Computed properties of Fe4GaAl5 (P4/mmm)

The starting structure is a calculated one from the Alexandria database (agm006042370).

Method
Our DFT code relaxed the cell in PBEsol, with our DFT code's soft PAW datasets, plane waves to 420 eV, Gaussian smearing of 0.1 eV. That geometry also served for TASK (VASP). A copy was also relaxed with r2SCAN (our DFT code).

Computing times, on virtual CPUs of a shared AMD EPYC server
Method | k-points | One run
PBEsol (our DFT code) | 10×10×2 | 46 s on 1 CPU
TASK (VASP) | 10×10×2 | not given
r2SCAN (our DFT code) | 10×10×2 | 71 s on 1 CPU
One run is the wall time to compute the 10-atom cell from scratch, at fixed geometry with those k-points, plus any analysis of its bands, orbitals and charges, which differs between methods.

TASK is a meta-GGA for band gaps, whose exchange depends strongly on the kinetic energy density, with LDA correlation. The density of states is a broadened average over interpolated bands, and can be 20% or more from the value at the Fermi level itself. The spins were started parallel.

Properties
Property | Method and value
Formation energy (eV/atom) | PBEsol gives −0.281
Spin moment per atom (μB) | PBEsol gives 0.15, TASK gives 0.67, r2SCAN gives 0.31
Volume per atom (Å³) | PBEsol gives 12.25
Bulk modulus (GPa) | PBEsol gives 148
Density of states within 0.4 eV of E_F (states/eV per atom) | PBEsol gives 0.82, TASK gives 0.78, r2SCAN gives 0.52
Shear modulus (GPa) | PBEsol gives 84
Debye temperature from elasticity (K) | PBEsol gives 546

It has no band gap in PBEsol, and the states at the Fermi level are mainly Fe d. The hybrid HSE06 in our DFT code has no result, as its electronic state failed the program's own checks.

Stability
At 0 K, PBEsol finds no imaginary vibration at the zone centre.

Structure
The crystal is tetragonal (P4/mmm). Its primitive cell in extended XYZ format, in Å:
10
Lattice="2.9149 0 0 0 2.9149 0 0 0 14.4132" pbc="T T T"
Al 1.457 1.457 7.207
Al 1.457 1.457 1.783
Al 1.457 1.457 12.63
Al 1.457 1.457 4.434
Al 1.457 1.457 9.979
Fe 0 0 2.989
Fe 0 0 11.424
Fe 0 0 5.835
Fe 0 0 8.578
Ga 0 0 0